Relaxed structures: ThCu2Si2

Films of ThCu2Si2 with (100) faces were cut to different thicknesses. Each has the bulk's composition, and bare surfaces. Indices refer to the conventional cell of the ordered crystal (P4/nmm). The in-plane lattice was held at the bulk's, and all atoms relaxed.

The (100) surface of ThCu2Si2 (P4/nmm), 4.1 Å film, relaxed in r2SCAN:
10
Lattice="9.7257 0 0 0 4.1279 0 0 0 15.0488" pbc="T T F"
Si 4.883 0 6.197
Cu 3.825 2.064 6.522
Si 1.409 2.064 6.583
Th 7.008 2.064 6.719
Cu 0.181 0 6.791
Th 2.718 0 8.33
Cu 9.544 2.064 8.257
Cu 5.9 0 8.527
Si 8.316 0 8.466
Si 4.843 2.064 8.852

The (100) surface of ThCu2Si2 (P4/nmm), 4.1 Å film, relaxed in PBEsol:
10
Lattice="9.6531 0 0 0 4.0976 0 0 0 15.0488" pbc="T T F"
Si 4.863 0 6.227
Si 1.388 2.049 6.55
Cu 3.79 2.049 6.519
Th 6.985 2.049 6.736
Cu 0.156 0 6.772
Th 2.668 0 8.313
Cu 9.497 2.049 8.277
Cu 5.863 0 8.53
Si 8.265 0 8.499
Si 4.79 2.049 8.822

The (100) surface of ThCu2Si2 (P4/nmm), 6.1 Å film, relaxed in r2SCAN:
15
Lattice="9.7257 0 0 0 4.1279 0 0 0 17.0977" pbc="T T F"
Si 4.941 0 6.35
Si 1.195 2.064 6.479
Cu 3.682 2.064 6.488
Th 7.257 2.064 6.561
Cu 0.071 0 6.7
Th 2.524 0 8.549
Cu 5.991 0 8.549
Si 8.346 0 8.549
Si 4.865 2.064 8.549
Cu 9.67 2.064 8.549
Cu 0.071 0 10.397
Th 7.257 2.064 10.537
Si 1.195 2.064 10.619
Cu 3.682 2.064 10.609
Si 4.941 0 10.748

The (100) surface of ThCu2Si2 (P4/nmm), 6.1 Å film, relaxed in PBEsol:
15
Lattice="9.6531 0 0 0 4.0976 0 0 0 17.0977" pbc="T T F"
Si 4.903 0 6.367
Si 1.199 2.049 6.487
Cu 3.645 2.049 6.501
Th 7.209 2.049 6.574
Cu 0.059 0 6.693
Th 2.494 0 8.549
Cu 5.955 0 8.549
Si 8.29 0 8.549
Si 4.828 2.049 8.549
Cu 9.605 2.049 8.549
Cu 0.059 0 10.405
Th 7.209 2.049 10.524
Si 1.199 2.049 10.611
Cu 3.645 2.049 10.597
Si 4.903 0 10.73

The (100) surface of ThCu2Si2 (P4/nmm), 8.2 Å film, relaxed in r2SCAN:
20
Lattice="9.7257 0 0 0 4.1279 0 0 0 19.1465" pbc="T T F"
Si 4.936 0 6.383
Si 1.136 2.064 6.43
Cu 3.638 2.064 6.45
Cu 0.013 0 6.649
Th 7.313 2.064 6.606
Th 2.449 0 8.421
Si 4.869 2.064 8.459
Cu 6.029 0 8.595
Si 8.397 0 8.566
Cu 9.707 2.064 8.613
Cu 0.019 0 10.534
Si 1.329 2.064 10.58
Cu 3.697 2.064 10.551
Si 4.857 0 10.687
Th 7.277 2.064 10.725
Th 2.413 0 12.541
Cu 9.713 2.064 12.497
Cu 6.088 0 12.697
Si 8.589 0 12.717
Si 4.79 2.064 12.764

The (100) surface of ThCu2Si2 (P4/nmm), 8.2 Å film, relaxed in PBEsol:
20
Lattice="9.6531 0 0 0 4.0976 0 0 0 19.1465" pbc="T T F"
Si 4.898 0 6.402
Si 1.141 2.049 6.444
Cu 3.604 2.049 6.468
Th 7.256 2.049 6.625
Cu 0.006 0 6.66
Th 2.431 0 8.44
Si 4.831 2.049 8.472
Cu 5.99 0 8.597
Si 8.335 0 8.579
Cu 9.635 2.049 8.606
Cu 0.018 0 10.54
Cu 3.663 2.049 10.549
Si 1.318 2.049 10.567
Si 4.822 0 10.675
Th 7.222 2.049 10.706
Th 2.397 0 12.522
Cu 9.647 2.049 12.487
Cu 6.049 0 12.679
Si 8.512 0 12.702
Si 4.755 2.049 12.744
